Relaxed structures: GeSe

In GeSe, every Se atom was replaced by S or Te. Each began in the structure of GeSe, and the atoms and the lattice relaxed within its symmetry.

GeS (Pnma), held on the lattice of GeSe, relaxed in rev-vdW-DF2 (VASP):
{"group": "Pnma", "cell": {"a": 11.075, "b": 3.898, "c": 4.371}, "sites": [["Ge", "4c", 0.1324, 0.25, 0.1237], ["S", "4c", 0.1542, 0.75, 0.4888]]}
